Crystal record: MnFe3Sn4 (R3)

MnFe3Sn4 was modelled from MnFe3Si4 (R3) by replacing Si by Sn.

Method
We optimised the atoms and lattice with plane-wave PBEsol in VASP, keeping the symmetry. We then ran r2SCAN (VASP) on the result. For comparison we relaxed it with the machine-learned potential PET-OMat-S.

Computing times, on virtual CPUs of a shared Intel Xeon server
Method | k-points | One run
PBEsol (VASP) | 8×8×8 | not given
r2SCAN (VASP) | 8×8×8 | not given
PET-OMat-S | n/a | under 1 s on 1 CPU
PBEsol+DMFT (w2dynamics) | 8×8×8 | 8.5 min on 8 CPUs
One run is the wall time to compute the 8-atom cell from scratch, at fixed geometry with those k-points, plus any analysis of its bands, orbitals and charges, which differs between methods. DMFT's k-points and times are for primitive cells, which can have fewer atoms, and one run covers its bands and all the iterations of its loop.

The formation energy's elemental references include antiferromagnetic fcc Mn. The density of states is a broadened average over interpolated bands, and can be 20% or more from the value at the Fermi level itself. The spins were started parallel, and another order may lie lower.

Structure
The crystal is trigonal (R3). Its primitive cell in POSCAR format:
MnFe3Sn4
1.0
3.5444 -2.0463 2.8988
0 4.0927 2.8988
-3.5444 -2.0463 2.8988
Sn Mn Fe
4 1 3
Direct
0.6987 0.6987 0.6987
0.0213 0.2127 0.5226
0.5226 0.0213 0.2127
0.2127 0.5226 0.0213
0.0035 0.0035 0.0035
0.5034 0.2137 0.7316
0.7316 0.5034 0.2137
0.2137 0.7316 0.5034

Stability
At 0 K, PET-OMat-S finds no imaginary vibration in a supercell of 64 atoms. In PBEsol it is unstable against its elements.

Properties
Property | PBEsol | PET-OMat-S | r2SCAN
Formation energy (eV/atom) | 0.132 | 0.208 | n/a
Spin moment per atom (μB) | 0.76 | n/a | 1.12
Volume per atom (Å³) | 15.77 | 16.76 | n/a
Bulk modulus (GPa) | n/a | 109 | n/a
Density of states at E_F (states/eV per atom) | 0.97 | n/a | 0.36

It has no band gap in PBEsol, and the states at the Fermi level are mainly Fe d. Dynamical mean-field theory (PBEsol+DMFT in w2dynamics; U = 6.6 eV and J = 0.82 eV on Fe d; U = 6 eV and J = 0.76 eV on Mn d) describes the paramagnet at 600 K. Such results depend on U and J. The paramagnet is a bad metal, in which d electrons of Mn scatter too strongly to form quasiparticles, so it has no mass enhancement. It has unscreened d moments of up to 2.7 μB.